Relaxed structures: GaS

A uniaxial stress strained GaS along [0001]. Positive strain is tensile. The atoms and the rest of the lattice relaxed, so that the only stress is the imposed one.

GaS (P63/mmc), relaxed in r2SCAN+D3(BJ) (VASP):
{"group": "P6_3/mmc", "cell": {"a": 3.577, "c": 15.481}, "sites": [["Ga", "4e", 0, 0, 0.1714], ["S", "4f", "1/3", "2/3", 0.1023]]}

GaS (P63/mmc), relaxed in r2SCAN+D4 (VASP):
{"group": "P6_3/mmc", "cell": {"a": 3.578, "c": 15.496}, "sites": [["Ga", "4e", 0, 0, 0.1714], ["S", "4f", "1/3", "2/3", 0.1024]]}

GaS (P63/mmc), relaxed in vdW-DF-C09 (SIESTA):
{"group": "P6_3/mmc", "cell": {"a": 3.603, "c": 15.279}, "sites": [["Ga", "4e", 0, 0, 0.1697], ["S", "4f", "1/3", "2/3", 0.0968]]}

GaS (P63/mmc), +0.75% uniaxial strain along [0001], relaxed in r2SCAN+D3(BJ) (VASP):
{"group": "P6_3/mmc", "cell": {"a": 3.576, "c": 15.602}, "sites": [["Ga", "4e", 0, 0, 0.1719], ["S", "4f", "1/3", "2/3", 0.1032]]}

GaS (P63/mmc), +0.75% uniaxial strain along [0001], relaxed in rev-vdW-DF2 (VASP):
{"group": "P6_3/mmc", "cell": {"a": 3.602, "c": 15.523}, "sites": [["Ga", "4e", 0, 0, 0.1709], ["S", "4f", "1/3", "2/3", 0.1006]]}

GaS (P63/mmc), +0.75% uniaxial strain along [0001], relaxed in r2SCAN+D4 (VASP):
{"group": "P6_3/mmc", "cell": {"a": 3.577, "c": 15.611}, "sites": [["Ga", "4e", 0, 0, 0.1718], ["S", "4f", "1/3", "2/3", 0.1032]]}

GaS (P63/mmc), +0.75% uniaxial strain along [0001], relaxed in vdW-DF-C09 (SIESTA):
{"group": "P6_3/mmc", "cell": {"a": 3.601, "c": 15.393}, "sites": [["Ga", "4e", 0, 0, 0.1702], ["S", "4f", "1/3", "2/3", 0.0976]]}

GaS (P63/mmc), +1.5% uniaxial strain along [0001], relaxed in r2SCAN+D3(BJ) (VASP):
{"group": "P6_3/mmc", "cell": {"a": 3.574, "c": 15.719}, "sites": [["Ga", "4e", 0, 0, 0.1724], ["S", "4f", "1/3", "2/3", 0.1041]]}

GaS (P63/mmc), +1.5% uniaxial strain along [0001], relaxed in rev-vdW-DF2 (VASP):
{"group": "P6_3/mmc", "cell": {"a": 3.601, "c": 15.639}, "sites": [["Ga", "4e", 0, 0, 0.1715], ["S", "4f", "1/3", "2/3", 0.1015]]}

GaS (P63/mmc), +1.5% uniaxial strain along [0001], relaxed in r2SCAN+D4 (VASP):
{"group": "P6_3/mmc", "cell": {"a": 3.575, "c": 15.727}, "sites": [["Ga", "4e", 0, 0, 0.1723], ["S", "4f", "1/3", "2/3", 0.1041]]}

GaS (P63/mmc), +1.5% uniaxial strain along [0001], relaxed in vdW-DF-C09 (SIESTA):
{"group": "P6_3/mmc", "cell": {"a": 3.599, "c": 15.508}, "sites": [["Ga", "4e", 0, 0, 0.1707], ["S", "4f", "1/3", "2/3", 0.0985]]}

GaS (P63/mmc), +2.25% uniaxial strain along [0001], relaxed in r2SCAN+D3(BJ) (VASP):
{"group": "P6_3/mmc", "cell": {"a": 3.573, "c": 15.835}, "sites": [["Ga", "4e", 0, 0, 0.173], ["S", "4f", "1/3", "2/3", 0.105]]}

GaS (P63/mmc), +2.25% uniaxial strain along [0001], relaxed in rev-vdW-DF2 (VASP):
{"group": "P6_3/mmc", "cell": {"a": 3.599, "c": 15.754}, "sites": [["Ga", "4e", 0, 0, 0.1719], ["S", "4f", "1/3", "2/3", 0.1024]]}

GaS (P63/mmc), +2.25% uniaxial strain along [0001], relaxed in r2SCAN+D4 (VASP):
{"group": "P6_3/mmc", "cell": {"a": 3.574, "c": 15.843}, "sites": [["Ga", "4e", 0, 0, 0.1729], ["S", "4f", "1/3", "2/3", 0.105]]}

GaS (P63/mmc), +2.25% uniaxial strain along [0001], relaxed in vdW-DF-C09 (SIESTA):
{"group": "P6_3/mmc", "cell": {"a": 3.597, "c": 15.622}, "sites": [["Ga", "4e", 0, 0, 0.1712], ["S", "4f", "1/3", "2/3", 0.0994]]}

GaS (P63/mmc), +2.25% uniaxial strain along [0001], other dimensions held, relaxed in r2SCAN+D3(BJ) (VASP):
{"group": "P6_3/mmc", "cell": {"a": 3.577, "c": 15.835}, "sites": [["Ga", "4e", 0, 0, 0.173], ["S", "4f", "1/3", "2/3", 0.1051]]}

GaS (P63/mmc), +2.25% uniaxial strain along [0001], other dimensions held, relaxed in rev-vdW-DF2 (VASP):
{"group": "P6_3/mmc", "cell": {"a": 3.605, "c": 15.754}, "sites": [["Ga", "4e", 0, 0, 0.1719], ["S", "4f", "1/3", "2/3", 0.1025]]}

GaS (P63/mmc), +2.25% uniaxial strain along [0001], other dimensions held, relaxed in r2SCAN+D4 (VASP):
{"group": "P6_3/mmc", "cell": {"a": 3.578, "c": 15.843}, "sites": [["Ga", "4e", 0, 0, 0.1728], ["S", "4f", "1/3", "2/3", 0.1051]]}

GaS (P63/mmc), +2.25% uniaxial strain along [0001], other dimensions held, relaxed in vdW-DF-C09 (SIESTA):
{"group": "P6_3/mmc", "cell": {"a": 3.603, "c": 15.622}, "sites": [["Ga", "4e", 0, 0, 0.1712], ["S", "4f", "1/3", "2/3", 0.0996]]}
